Relaxed structures: Mo2RuNi

The crystal structure of Mo2RuNi was changed from P4/mmm to I4/mmm, Pmm2, Pmmm or Cmmm. The composition was held, and the atoms and the lattice relaxed within each structure's symmetry.

Mo2RuNi (P4/mmm), relaxed in BLYP (VASP):
{"group": "P4/mmm", "cell": {"a": 3.871, "c": 3.902}, "sites": [["Mo", "2e", 0, 0.5, 0.5], ["Ni", "1a", 0, 0, 0], ["Ru", "1c", 0.5, 0.5, 0]]}

Mo2RuNi (P4/mmm), relaxed in OFR2 (VASP):
{"group": "P4/mmm", "cell": {"a": 3.778, "c": 3.806}, "sites": [["Mo", "2e", 0, 0.5, 0.5], ["Ni", "1a", 0, 0, 0], ["Ru", "1c", 0.5, 0.5, 0]]}

Mo2RuNi (P4/mmm), relaxed in revTPSS (VASP):
{"group": "P4/mmm", "cell": {"a": 3.783, "c": 3.808}, "sites": [["Mo", "2e", 0, 0.5, 0.5], ["Ni", "1a", 0, 0, 0], ["Ru", "1c", 0.5, 0.5, 0]]}

Mo2RuNi (P4/mmm), relaxed in HSE06 (our DFT code):
{"group": "P4/mmm", "cell": {"a": 3.763, "c": 3.813}, "sites": [["Mo", "2e", 0, 0.5, 0.5], ["Ni", "1a", 0, 0, 0], ["Ru", "1c", 0.5, 0.5, 0]]}

Mo2RuNi (I4/mmm), relaxed in BLYP (VASP):
{"group": "I4/mmm", "cell": {"a": 3.886, "c": 7.756}, "sites": [["Mo", "4d", 0, 0.5, 0.25], ["Ni", "2a", 0, 0, 0], ["Ru", "2b", 0, 0, 0.5]]}

Mo2RuNi (I4/mmm), relaxed in revTPSS (VASP):
{"group": "I4/mmm", "cell": {"a": 3.796, "c": 7.578}, "sites": [["Mo", "4d", 0, 0.5, 0.25], ["Ni", "2a", 0, 0, 0], ["Ru", "2b", 0, 0, 0.5]]}

Mo2RuNi (I4/mmm), relaxed in HSE06 (our DFT code):
{"group": "I4/mmm", "cell": {"a": 3.781, "c": 7.566}, "sites": [["Mo", "4d", 0, 0.5, 0.25], ["Ni", "2a", 0, 0, 0], ["Ru", "2b", 0, 0, 0.5]]}

Mo2RuNi (Pmm2), relaxed in BLYP (VASP):
{"group": "Pmm2", "cell": {"a": 2.794, "b": 4.391, "c": 4.799}, "sites": [["Mo", "1a", 0, 0, 0.0029], ["Mo", "1b", 0, 0.5, 0.3528], ["Ni", "1c", 0.5, 0, 0.4939], ["Ru", "1d", 0.5, 0.5, 0.8352]]}

Mo2RuNi (Pmm2), relaxed in revTPSS (VASP):
{"group": "Pmm2", "cell": {"a": 2.724, "b": 4.311, "c": 4.671}, "sites": [["Mo", "1a", 0, 0, 0.0005], ["Mo", "1b", 0, 0.5, 0.3518], ["Ni", "1c", 0.5, 0, 0.4966], ["Ru", "1d", 0.5, 0.5, 0.8359]]}

Mo2RuNi (Pmmm), relaxed in PBEsol (our DFT code):
{"group": "Pmmm", "cell": {"a": 2.716, "b": 3.773, "c": 5.304}, "sites": [["Mo", "2q", 0, 0, 0.2487], ["Ni", "1f", 0.5, 0.5, 0], ["Ru", "1h", 0.5, 0.5, 0.5]]}

Mo2RuNi (Pmmm), relaxed in BLYP (VASP):
{"group": "Pmmm", "cell": {"a": 2.793, "b": 3.874, "c": 5.437}, "sites": [["Mo", "2q", 0, 0, 0.2488], ["Ni", "1f", 0.5, 0.5, 0], ["Ru", "1h", 0.5, 0.5, 0.5]]}

Mo2RuNi (Pmmm), relaxed in revTPSS (VASP):
{"group": "Pmmm", "cell": {"a": 2.728, "b": 3.777, "c": 5.323}, "sites": [["Mo", "2q", 0, 0, 0.2481], ["Ni", "1f", 0.5, 0.5, 0], ["Ru", "1h", 0.5, 0.5, 0.5]]}

Mo2RuNi (Pmmm), relaxed in HSE06 (our DFT code):
{"group": "Pmmm", "cell": {"a": 2.716, "b": 3.783, "c": 5.295}, "sites": [["Mo", "2q", 0, 0, 0.2514], ["Ni", "1f", 0.5, 0.5, 0], ["Ru", "1h", 0.5, 0.5, 0.5]]}

Mo2RuNi (Cmmm), relaxed in PBEsol (our DFT code):
{"group": "Cmmm", "cell": {"a": 5.327, "b": 7.521, "c": 2.715}, "sites": [["Mo", "4e", 0.25, 0.25, 0], ["Ni", "2c", 0, 0.5, 0.5], ["Ru", "2d", 0, 0, 0.5]]}

Mo2RuNi (Cmmm), relaxed in BLYP (VASP):
{"group": "Cmmm", "cell": {"a": 5.462, "b": 7.723, "c": 2.791}, "sites": [["Mo", "4e", 0.25, 0.25, 0], ["Ni", "2c", 0, 0.5, 0.5], ["Ru", "2d", 0, 0, 0.5]]}

Mo2RuNi (Cmmm), relaxed in OFR2 (VASP):
{"group": "Cmmm", "cell": {"a": 5.336, "b": 7.532, "c": 2.723}, "sites": [["Mo", "4e", 0.25, 0.25, 0], ["Ni", "2c", 0, 0.5, 0.5], ["Ru", "2d", 0, 0, 0.5]]}

Mo2RuNi (Cmmm), relaxed in revTPSS (VASP):
{"group": "Cmmm", "cell": {"a": 5.345, "b": 7.538, "c": 2.725}, "sites": [["Mo", "4e", 0.25, 0.25, 0], ["Ni", "2c", 0, 0.5, 0.5], ["Ru", "2d", 0, 0, 0.5]]}

Mo2RuNi (Cmmm), relaxed in HSE06 (our DFT code):
{"group": "Cmmm", "cell": {"a": 5.313, "b": 7.554, "c": 2.71}, "sites": [["Mo", "4e", 0.25, 0.25, 0], ["Ni", "2c", 0, 0.5, 0.5], ["Ru", "2d", 0, 0, 0.5]]}

Mo2RuNi (Cmmm), relaxed in LDA (SIESTA):
{"group": "Cmmm", "cell": {"a": 5.302, "b": 7.469, "c": 2.701}, "sites": [["Mo", "4e", 0.25, 0.25, 0], ["Ni", "2c", 0, 0.5, 0.5], ["Ru", "2d", 0, 0, 0.5]]}
